Crystal record: BaIrPb (P4/nmm)

This crystal was derived from BaIrGe (P4/nmm) by replacing Ge by Pb.

Method
VASP relaxed the cell in r2SCAN, with PBE PAW potentials (Ba_sv_GW, Ir, Pb_d), a 520 eV cutoff, Gaussian smearing of 0.1 eV. A copy was also relaxed with the hybrid HSE06 (VASP) and PBEsol (GPAW).

Computing times, on virtual CPUs of a shared Intel Xeon server
Method | k-points | One run
r2SCAN (VASP) | 9×9×4 | not given
r2SCAN (GPAW) | 9×9×4 | 2.2 min on 8 CPUs
PBEsol (GPAW) | 9×9×4 | 2.4 min on 2 CPUs
SCAN (VASP) | 9×9×4 | not given
HSEsol (VASP) | 8×8×4 | not given
HSE06 (VASP) | 8×8×4 | not given
One run is the wall time to compute the 6-atom cell from scratch, at fixed geometry with those k-points, plus any analysis of its bands, orbitals and charges, which differs between methods. HSEsol (VASP) takes its exact exchange from every second k-point along each axis. HSE06 (VASP) takes its exact exchange from every second k-point along each axis.

The cell's proportions changed by 27% as it relaxed. A machine-learned potential finds that this structure, once disturbed, distorts and gains at least 24 meV per atom. HSE06 tends to make a metal's bands too wide and its moments too large, so a GGA is often nearer to measurement. The density of states is a broadened average over interpolated bands, and can be 20% or more from the value at the Fermi level itself.

Structure
The crystal is tetragonal (P4/nmm). Its primitive cell in JSON:
{"lattice_angstrom": [[4.6646, 0.0, 0.0], [0.0, 4.6646, 0.0], [0.0, 0.0, 8.1672]], "species": ["Pb", "Pb", "Ba", "Ba", "Ir", "Ir"], "fractional": [[0.5, 0.0, 0.8153], [0.0, 0.5, 0.1847], [0.5, 0.0, 0.3034], [0.0, 0.5, 0.6966], [0.0, 0.0, 0.0], [0.5, 0.5, 0.0]]}

Properties
Method | Formation energy (eV/atom) | Volume per atom (Å³) | Density of states at E_F (states/eV per atom)
r2SCAN | −0.302 | 29.62 | 0.70
HSE06 | −0.298 | 29.59 | 0.47
PBEsol | −0.176 | 28.41 | 0.73

It has no band gap in r2SCAN. It has none in HSEsol or HSE06 either.

Stability
At 0 K, the machine-learned potential PET-MAD-S 1.6 finds no imaginary vibration in a supercell of 48 atoms.